Relaxed structures: NbW2MoSe8

A uniaxial stress strained NbW2MoSe8 along [001]. Positive strain is tensile. Indices refer to the conventional cell of the ordered crystal (Pmm2). The atoms and the rest of the lattice relaxed, so that the only stress is the imposed one.

NbW2MoSe8 (Pmm2), -3% uniaxial strain along [001], relaxed in PBE+D3(BJ) (VASP):
{"group": "Pmm2", "cell": {"a": 3.342, "b": 12.689, "c": 5.575}, "sites": [["Mo", "1c", 0.5, 0, 0.833], ["Nb", "1d", 0.5, 0.5, 0.1749], ["Se", "2g", 0, 0.1324, 0.6705], ["Se", "2g", 0, 0.3629, 0.3323], ["Se", "2h", 0.5, 0.1322, 0.1695], ["Se", "2h", 0.5, 0.3681, 0.8274], ["W", "1a", 0, 0, 0.3348], ["W", "1b", 0, 0.5, 0.6579]]}

NbW2MoSe8 (Pmm2), -1.5% uniaxial strain along [001], relaxed in PBE+D3(BJ) (VASP):
{"group": "Pmm2", "cell": {"a": 3.329, "b": 12.663, "c": 5.661}, "sites": [["Mo", "1c", 0.5, 0, 0.8327], ["Nb", "1d", 0.5, 0.5, 0.1751], ["Se", "2g", 0, 0.1322, 0.6687], ["Se", "2g", 0, 0.3631, 0.3342], ["Se", "2h", 0.5, 0.1319, 0.1679], ["Se", "2h", 0.5, 0.3684, 0.8289], ["W", "1a", 0, 0, 0.3347], ["W", "1b", 0, 0.5, 0.6579]]}

NbW2MoSe8 (Pmm2), +1.5% uniaxial strain along [001], relaxed in PBE+D3(BJ) (VASP):
{"group": "Pmm2", "cell": {"a": 3.307, "b": 12.604, "c": 5.834}, "sites": [["Mo", "1c", 0.5, 0, 0.8315], ["Nb", "1d", 0.5, 0.5, 0.1741], ["Se", "2g", 0, 0.1317, 0.6649], ["Se", "2g", 0, 0.364, 0.3385], ["Se", "2h", 0.5, 0.1314, 0.1646], ["Se", "2h", 0.5, 0.3686, 0.8318], ["W", "1a", 0, 0, 0.3339], ["W", "1b", 0, 0.5, 0.6607]]}

NbW2MoSe8 (Pmm2), +3% uniaxial strain along [001], relaxed in PBE+D3(BJ) (VASP):
{"group": "Pmm2", "cell": {"a": 3.298, "b": 12.574, "c": 5.92}, "sites": [["Mo", "1c", 0.5, 0, 0.8311], ["Nb", "1d", 0.5, 0.5, 0.173], ["Se", "2g", 0, 0.1314, 0.6633], ["Se", "2g", 0, 0.3647, 0.3404], ["Se", "2h", 0.5, 0.1312, 0.1634], ["Se", "2h", 0.5, 0.3686, 0.8329], ["W", "1a", 0, 0, 0.3336], ["W", "1b", 0, 0.5, 0.6623]]}

NbW2MoSe8 (Pmm2), +3% uniaxial strain along [001], other dimensions held, relaxed in PBE+D3(BJ) (VASP):
{"group": "Pmm2", "cell": {"a": 3.318, "b": 12.636, "c": 5.92}, "sites": [["Mo", "1c", 0.5, 0, 0.8313], ["Nb", "1d", 0.5, 0.5, 0.1731], ["Se", "2g", 0, 0.1306, 0.6639], ["Se", "2g", 0, 0.3655, 0.3398], ["Se", "2h", 0.5, 0.1304, 0.164], ["Se", "2h", 0.5, 0.3694, 0.8323], ["W", "1a", 0, 0, 0.3338], ["W", "1b", 0, 0.5, 0.6621]]}
